Relaxed structures: Cu7Zn2

The outermost plane of Cu on both faces of a (10-10) film of Cu7Zn2 was replaced by Ni, Ag or Au. The film has 18 atoms in its cell. They relaxed, at the in-plane lattice that an earlier step gave it.

A (10-10) film of Cu7Zn2, about 12 Å thick, relaxed in PBEsol:
18
Lattice="6.9304 0 0 0 2.5554 0 0 0 23.3156" pbc="T T F"
Zn 0.029 1.278 6.492
Cu 2.227 0 6.602
Cu 4.486 1.278 6.844
Cu 5.97 0 8.593
Cu 3.482 0 8.677
Cu 1.355 1.278 8.655
Cu 4.507 1.278 10.493
Zn 6.914 1.278 10.634
Cu 2.217 0 10.816
Cu 5.682 0 12.5
Zn 3.449 1.278 12.681
Cu 1.042 1.278 12.823
Cu 0.017 0 14.639
Cu 2.505 0 14.722
Cu 4.82 1.278 14.661
Cu 1.021 1.278 16.472
Cu 5.692 0 16.714
Zn 3.494 1.278 16.824

A (10-10) film of Cu7Zn2, about 12 Å thick, relaxed in r2SCAN:
18
Lattice="6.9304 0 0 0 2.5554 0 0 0 23.3156" pbc="T T F"
Zn 0.028 1.278 6.449
Cu 2.227 0 6.568
Cu 4.487 1.278 6.809
Cu 5.972 0 8.571
Cu 1.352 1.278 8.635
Cu 3.484 0 8.652
Cu 4.503 1.278 10.485
Zn 6.914 1.278 10.628
Cu 2.219 0 10.806
Cu 5.684 0 12.509
Zn 3.448 1.278 12.688
Cu 1.038 1.278 12.831
Cu 0.019 0 14.663
Cu 2.507 0 14.744
Cu 4.817 1.278 14.681
Cu 1.022 1.278 16.507
Cu 5.692 0 16.748
Zn 3.493 1.278 16.867

A (10-10) film of Cu7Zn2, about 12 Å thick, with Ni for the outermost Cu, relaxed in PBEsol:
18
Lattice="6.9304 0 0 0 2.5554 0 0 0 23.3333" pbc="T T F"
Zn 0.067 1.278 6.546
Ni 2.202 0 6.686
Cu 4.447 1.278 6.847
Cu 5.961 0 8.587
Cu 3.489 0 8.701
Cu 1.376 1.278 8.673
Cu 4.512 1.278 10.506
Zn 6.915 1.278 10.636
Cu 2.218 0 10.831
Cu 5.683 0 12.502
Zn 3.45 1.278 12.697
Cu 1.046 1.278 12.827
Cu 0.024 0 14.633
Cu 2.496 0 14.746
Cu 4.842 1.278 14.66
Cu 0.982 1.278 16.487
Ni 5.667 0 16.647
Zn 3.532 1.278 16.787

A (10-10) film of Cu7Zn2, about 12 Å thick, with Ni for the outermost Cu, relaxed in r2SCAN:
18
Lattice="6.9304 0 0 0 2.5554 0 0 0 23.3333" pbc="T T F"
Zn 0.066 1.278 6.512
Ni 2.2 0 6.657
Cu 4.448 1.278 6.814
Cu 5.962 0 8.567
Cu 3.49 0 8.679
Cu 1.374 1.278 8.653
Cu 4.509 1.278 10.5
Zn 6.915 1.278 10.629
Cu 2.221 0 10.822
Cu 5.686 0 12.511
Zn 3.45 1.278 12.704
Cu 1.044 1.278 12.833
Cu 0.025 0 14.654
Cu 4.839 1.278 14.68
Cu 2.497 0 14.767
Cu 0.983 1.278 16.519
Ni 5.665 0 16.676
Zn 3.532 1.278 16.822

A (10-10) film of Cu7Zn2, about 12 Å thick, with Ag for the outermost Cu, relaxed in PBEsol:
18
Lattice="6.9304 0 0 0 2.5554 0 0 0 23.3333" pbc="T T F"
Ag 2.279 0 6.326
Zn 6.904 1.278 6.454
Cu 4.558 1.278 6.894
Cu 5.978 0 8.621
Cu 3.456 0 8.677
Cu 1.332 1.278 8.66
Cu 4.496 1.278 10.485
Zn 6.909 1.278 10.656
Cu 2.205 0 10.824
Cu 5.67 0 12.509
Zn 3.444 1.278 12.677
Cu 1.031 1.278 12.848
Cu 2.513 0 14.712
Cu 6.921 0 14.657
Cu 4.797 1.278 14.674
Cu 1.093 1.278 16.439
Zn 3.439 1.278 16.88
Ag 5.744 0 17.007

A (10-10) film of Cu7Zn2, about 12 Å thick, with Ag for the outermost Cu, relaxed in r2SCAN:
18
Lattice="6.9304 0 0 0 2.5554 0 0 0 23.3333" pbc="T T F"
Ag 2.289 0 6.258
Zn 6.903 1.278 6.408
Cu 4.566 1.278 6.869
Cu 5.981 0 8.602
Cu 1.327 1.278 8.643
Cu 3.452 0 8.65
Cu 4.49 1.278 10.474
Zn 6.905 1.278 10.653
Cu 2.204 0 10.814
Cu 5.669 0 12.519
Zn 3.44 1.278 12.68
Cu 1.024 1.278 12.859
Cu 2.516 0 14.731
Cu 6.917 0 14.683
Cu 4.792 1.278 14.69
Cu 1.101 1.278 16.464
Zn 3.438 1.278 16.926
Ag 5.754 0 17.075

A (10-10) film of Cu7Zn2, about 12 Å thick, with Au for the outermost Cu, relaxed in PBEsol:
18
Lattice="6.9304 0 0 0 2.5554 0 0 0 23.3333" pbc="T T F"
Au 2.263 0 6.365
Zn 6.906 1.278 6.444
Cu 4.548 1.278 6.849
Cu 5.981 0 8.59
Cu 3.483 0 8.684
Cu 1.34 1.278 8.679
Cu 4.495 1.278 10.496
Zn 6.9 1.278 10.648
Cu 2.202 0 10.823
Cu 5.667 0 12.51
Zn 3.434 1.278 12.685
Cu 1.03 1.278 12.837
Cu 0.018 0 14.649
Cu 2.515 0 14.743
Cu 4.806 1.278 14.654
Cu 1.083 1.278 16.484
Zn 3.44 1.278 16.89
Au 5.728 0 16.968

A (10-10) film of Cu7Zn2, about 12 Å thick, with Au for the outermost Cu, relaxed in r2SCAN:
18
Lattice="6.9304 0 0 0 2.5554 0 0 0 23.3333" pbc="T T F"
Au 2.268 0 6.308
Zn 6.906 1.278 6.395
Cu 4.556 1.278 6.819
Cu 5.984 0 8.567
Cu 3.481 0 8.658
Cu 1.336 1.278 8.666
Cu 4.489 1.278 10.486
Zn 6.896 1.278 10.644
Cu 2.202 0 10.814
Cu 5.667 0 12.519
Zn 3.431 1.278 12.689
Cu 1.024 1.278 12.847
Cu 0.016 0 14.675
Cu 4.801 1.278 14.667
Cu 2.518 0 14.766
Cu 1.091 1.278 16.514
Zn 3.441 1.278 16.939
Au 5.733 0 17.026
